Relaxed structures: LiPd2

In LiPd2, one Li atom in 8 was replaced by Cu, Ag or Au. All runs used one cell of 24 atoms, in which the atoms and the lattice relaxed.

Cu substituting for Li in LiPd2 (Fd-3m), 1 in 8, relaxed in r2SCAN (VASP):
{"group": "P-43m", "cell": {"a": 7.323}, "sites": [["Cu", "1a", 0, 0, 0], ["Li", "3c", 0, 0.5, 0.5], ["Li", "4e", 0.2489, 0.2489, 0.7511], ["Pd", "4e", 0.3746, 0.3746, 0.3746], ["Pd", "12i", 0.1238, 0.1238, 0.3728]]}

Cu substituting for Li in LiPd2 (Fd-3m), 1 in 8, relaxed in PBEsol (VASP):
{"group": "P-43m", "cell": {"a": 7.269}, "sites": [["Cu", "1a", 0, 0, 0], ["Li", "3c", 0, 0.5, 0.5], ["Li", "4e", 0.2453, 0.2453, 0.7547], ["Pd", "4e", 0.3746, 0.3746, 0.3746], ["Pd", "12i", 0.1238, 0.1238, 0.3728]]}

Ag substituting for Li in LiPd2 (Fd-3m), 1 in 8, relaxed in r2SCAN (VASP):
{"group": "P-43m", "cell": {"a": 7.342}, "sites": [["Ag", "1a", 0, 0, 0], ["Li", "3c", 0, 0.5, 0.5], ["Li", "4e", 0.2495, 0.2495, 0.7505], ["Pd", "4e", 0.375, 0.375, 0.375], ["Pd", "12i", 0.1249, 0.1249, 0.3749]]}

Ag substituting for Li in LiPd2 (Fd-3m), 1 in 8, relaxed in PBEsol (VASP):
{"group": "P-43m", "cell": {"a": 7.286}, "sites": [["Ag", "1a", 0, 0, 0], ["Li", "3c", 0, 0.5, 0.5], ["Li", "4e", 0.2468, 0.2468, 0.7532], ["Pd", "4e", 0.375, 0.375, 0.375], ["Pd", "12i", 0.1248, 0.1248, 0.3746]]}

Au substituting for Li in LiPd2 (Fd-3m), 1 in 8, relaxed in r2SCAN (VASP):
{"group": "P-43m", "cell": {"a": 7.338}, "sites": [["Au", "1a", 0, 0, 0], ["Li", "3c", 0, 0.5, 0.5], ["Li", "4e", 0.2452, 0.2452, 0.7548], ["Pd", "4e", 0.375, 0.375, 0.375], ["Pd", "12i", 0.1247, 0.1247, 0.3744]]}

Au substituting for Li in LiPd2 (Fd-3m), 1 in 8, relaxed in PBEsol (VASP):
{"group": "P-43m", "cell": {"a": 7.282}, "sites": [["Au", "1a", 0, 0, 0], ["Li", "3c", 0, 0.5, 0.5], ["Li", "4e", 0.2442, 0.2442, 0.7558], ["Pd", "4e", 0.3749, 0.3749, 0.3749], ["Pd", "12i", 0.1245, 0.1245, 0.374]]}
